Relaxed structures: Mo3VSe6Te2

In Mo3VSe6Te2, one Mo atom in 6 (next to 6 Se) was replaced by Al or W. All runs used one cell of 24 atoms, in which the atoms and the lattice relaxed.

Mo3VSe6Te2 (Cm), relaxed in r2SCAN+D3(BJ) (our DFT code):
{"group": "Cm", "cell": {"a": 6.728, "b": 26.414, "c": 3.362, "beta": 119.98}, "sites": [["Mo", "2a", 0.1609, 0.5, 0.6605], ["Mo", "4b", 0.3395, 0.2502, 0.3399], ["Se", "4b", 0.1718, 0.311, 0.6722], ["Se", "4b", 0.3218, 0.0595, 0.3215], ["Se", "4b", 0.3323, 0.4393, 0.3319], ["Te", "4b", 0.1733, 0.1788, 0.6736], ["V", "2a", 0.1616, 0, 0.6613]]}

Mo3VSe6Te2 (started in Cm), relaxed in rVV10 (our DFT code) (doubtful: it relaxed to a cell whose proportions differ from the given one's by over 8%):
{"group": "Imm2", "cell": {"a": 3.42, "b": 26.644, "c": 5.926}, "sites": [["Mo", "2b", 0, 0.5, 0.6617], ["Mo", "4d", 0, 0.2498, 0.34], ["Se", "4d", 0, 0.0615, 0.3316], ["Se", "4d", 0, 0.3116, 0.6723], ["Se", "4d", 0, 0.4401, 0.3216], ["Te", "4d", 0, 0.1782, 0.6739], ["V", "2a", 0, 0, 0.6595]]}

Mo3VSe6Te2 (Cm), relaxed in optB88-vdW (CP2K):
{"group": "Cm", "cell": {"a": 6.83, "b": 27.014, "c": 3.417, "beta": 120.02}, "sites": [["Mo", "2a", 0.3391, 0, 0.3389], ["Mo", "4b", 0.1594, 0.2498, 0.6596], ["Se", "4b", 0.1692, 0.0603, 0.6689], ["Se", "4b", 0.179, 0.4412, 0.6788], ["Se", "4b", 0.3268, 0.1897, 0.327], ["Te", "4b", 0.3257, 0.321, 0.3259], ["V", "2a", 0.3408, 0.5, 0.3406]]}

Al substituting for Mo (next to 6 Se) in Mo3VSe6Te2 (Cm), 1 in 6, spin-polarized, relaxed in r2SCAN+D3(BJ) (our DFT code):
24
Lattice="3.4214 0 -5.9031 3.4215 0 5.9031 -1.7107 -13.0843 -2.9516" pbc="T T T"
Se 1.711 -11.523 -6.937
Se 1.709 -8.131 -4.899
Te 1.712 -4.678 -4.885
Se 3.422 -1.562 -3.986
Se 0.017 -11.475 -3.947
Se 3.405 -11.475 -3.947
Mo 3.42 -6.55 -3.907
Mo 3.422 0 -1.985
Te -0.001 -8.403 -1.934
Te 3.422 -8.406 -1.933
Se 0.001 -4.953 -1.943
Se 3.42 -4.953 -1.947
Se 1.711 -11.51 -1.033
Mo 1.712 -6.54 -0.956
Mo 5.131 -6.534 -0.956
Se 1.728 -1.609 -0.996
Se 5.115 -1.609 -0.996
Se 1.712 -8.131 1.008
Te 1.709 -4.682 1.017
V 1.725 0 0.955
V 5.118 0 0.955
Se 3.422 -1.574 1.919
Mo 3.422 -6.544 1.995
Al 3.422 0 3.922

Al substituting for Mo (next to 6 Se) in Mo3VSe6Te2 (Cm), 1 in 6, spin-polarized, relaxed in rVV10 (our DFT code) (doubtful: it relaxed to a cell whose proportions differ from the given one's by over 8%):
24
Lattice="3.4719 0 -5.966 3.4721 0 5.966 -1.7361 -13.2029 -2.983" pbc="T T T"
Se 1.736 -11.633 -7.013
Se 1.735 -8.226 -4.945
Te 1.736 -4.7 -4.93
Se 0.017 -11.552 -3.987
Se 3.454 -11.552 -3.987
Se 3.472 -1.57 -4.03
Mo 3.471 -6.61 -3.945
Se 0.001 -4.977 -1.96
Se 3.471 -4.977 -1.962
Mo 3.472 0 -1.968
Te 0 -8.501 -1.947
Te 3.472 -8.503 -1.947
Se 1.736 -11.616 -1.063
Mo 1.737 -6.597 -0.963
Mo 5.207 -6.593 -0.962
Se 1.753 -1.651 -1.004
Se 5.19 -1.651 -1.004
V 1.765 0 0.918
V 5.179 0 0.918
Se 1.737 -8.226 1.023
Te 1.736 -4.701 1.036
Se 3.472 -1.586 1.92
Mo 3.473 -6.606 2.02
Al 3.472 0 3.985

W substituting for Mo (next to 6 Se) in Mo3VSe6Te2 (Cm), 1 in 6, relaxed in r2SCAN+D3(BJ) (our DFT code):
24
Lattice="3.3593 0 -5.8252 3.3599 0 5.8256 -1.6799 -13.2478 -2.9128" pbc="T T T"
Se 1.68 -11.673 -6.862
Se 1.68 -8.238 -4.827
Te 1.68 -4.742 -4.819
Se -0.005 -11.645 -3.888
Se 3.364 -11.645 -3.888
Se 3.36 -1.574 -3.949
Mo 3.359 -6.629 -3.85
Mo 3.36 0 -1.979
Te -0.001 -8.505 -1.907
Te 3.36 -8.505 -1.906
Se 0 -5.01 -1.915
Se 3.36 -5.01 -1.914
Se 1.68 -11.667 -1.031
Se 1.675 -1.603 -0.975
Se 5.044 -1.603 -0.975
Mo 1.679 -6.619 -0.938
Mo 5.039 -6.619 -0.937
Se 1.68 -8.237 0.998
Te 1.679 -4.743 1.006
V 1.682 0 0.954
V 5.038 0 0.954
Se 3.36 -1.58 1.882
Mo 3.359 -6.629 1.975
W 3.36 0 3.844

W substituting for Mo (next to 6 Se) in Mo3VSe6Te2 (Cm), 1 in 6, relaxed in rVV10 (our DFT code) (doubtful: it relaxed to a cell whose proportions differ from the given one's by over 8%):
24
Lattice="3.4191 0 -5.9244 3.4138 0 5.9214 -1.7069 -13.3755 -2.9607" pbc="T T T"
Se 1.712 -11.772 -6.979
Se 1.711 -8.331 -4.904
Te 1.713 -4.772 -4.894
Se -0.001 -11.738 -3.957
Se 3.421 -11.737 -3.958
Se 3.419 -1.603 -4.018
Mo 3.421 -6.696 -3.911
Mo 3.418 0 -2.013
Te -0.005 -8.6 -1.94
Te 3.42 -8.604 -1.934
Se 0.001 -5.042 -1.946
Se 3.418 -5.045 -1.943
Se 1.709 -11.773 -1.05
Mo 1.707 -6.684 -0.954
Se 1.706 -1.638 -0.996
Se 5.128 -1.639 -0.997
Mo 5.128 -6.68 -0.95
Se 1.708 -8.333 1.014
Te 1.702 -4.775 1.021
V 1.704 0 0.956
V 5.128 0 0.955
Se 3.416 -1.603 1.911
Mo 3.414 -6.692 2.007
W 3.414 0 3.916

W substituting for Mo (next to 6 Se) in Mo3VSe6Te2 (Cm), 1 in 6, relaxed in optB88-vdW (CP2K):
24
Lattice="3.4169 0 -5.9128 3.4163 0 5.9125 -1.7082 -13.5222 -2.9562" pbc="T T T"
Se 1.709 -11.929 -6.97
Se 1.709 -8.391 -4.891
Te 1.708 -4.844 -4.885
Se -0.006 -11.894 -3.957
Se 3.423 -11.894 -3.957
Se 3.417 -1.593 -4.013
Mo 3.417 -6.765 -3.902
Mo 3.417 0 -2.011
Te -0.001 -8.678 -1.929
Te 3.416 -8.678 -1.929
Se 0 -5.132 -1.935
Se 3.417 -5.131 -1.935
Se 1.708 -11.927 -1.049
Se 1.703 -1.628 -1
Se 5.131 -1.628 -1
Mo 1.708 -6.757 -0.946
Mo 5.125 -6.757 -0.945
Se 1.708 -8.39 1.021
Te 1.707 -4.844 1.027
V 1.707 0 0.954
V 5.126 0 0.954
Se 3.417 -1.595 1.907
Mo 3.417 -6.765 2.011
W 3.417 0 3.903
